Computed properties of MgSn3Se3Te (Pmm2)

MgSn3Se3Te was derived from MgPb3Se3Te (Pmm2; itself made from PbSe by substitution) by replacing Pb by Sn.

How was it computed?
Structure relaxed by r2SCAN in the program VASP. Relaxed separately: PBEsol (VASP) and the machine-learned potential MACE-MPA-0.

Computing times, on virtual CPUs of a shared Intel Xeon server
Method | k-points | One run
r2SCAN (VASP) | 10×7×5 | 5 min on 2 CPUs
PBEsol (VASP) | 10×7×5 | 3.8 min on 1 CPU
SCAN (VASP) | 10×7×5 | 3.4 min on 6 CPUs
HSE06 (VASP) | 10×6×6 | 58 min on 16 CPUs
MACE-MPA-0 | n/a | under 1 s on 1 CPU
One run is the wall time to compute the 8-atom cell from scratch, at fixed geometry with those k-points, plus any analysis of its bands, orbitals and charges, which differs between methods. HSE06 (VASP) takes its exact exchange from every second k-point along each axis.

A machine-learned potential finds that this structure, once disturbed, distorts and gains at least 6 meV per atom. Optical values are for the mean permittivity over polarisations, from direct transitions, broadened by 0.1 eV or more, and lack excitons, local fields and phonons. They have a k-mesh of their own (14×10×8), which can leave them a few per cent off. In tests on known crystals, the index and extinction at 193 nm were typically 0.1 off, and at times 0.6.

Where are the atoms?
data_MgSn3Se3Te
_symmetry_space_group_name_H-M 'Pmm2'
_symmetry_Int_Tables_number 25
_cell_length_a 4.205
_cell_length_b 6.075
_cell_length_c 8.541
_cell_angle_alpha 90
_cell_angle_beta 90
_cell_angle_gamma 90
loop_
_atom_site_label
_atom_site_fract_x
_atom_site_fract_y
_atom_site_fract_z
Mg1 0.5 0.5 0.7728
Se1 0.5 0 0.257
Se2 0 0.5 0.9748
Se3 0.5 0 0.756
Te1 0 0.5 0.5196
Sn1 0 0 0.9828
Sn2 0 0 0.4909
Sn3 0.5 0.5 0.2461

Mg has 4 Se at 2.72 to 3.04 and 2 Te at 3.02 Å.

What does the calculation predict?
Property | r2SCAN | PBEsol | MACE-MPA-0
Formation energy (eV/atom) | −0.560 | −0.546 | −0.549
Volume per atom (Å³) | 27.27 | 26.31 | 27.55
Reflectance at 589 nm (%) | 53.4 | 58.7 | n/a
Refractive index at 589 nm | 4.58 | 4.32 | n/a
Extinction coefficient at 193 nm | 1.61 | 1.93 | n/a

It has no band gap in r2SCAN.

What is known of its stability?
At 0 K, MACE-MPA-0 finds it unstable, with imaginary vibration at the zone centre (down to 96i cm⁻¹).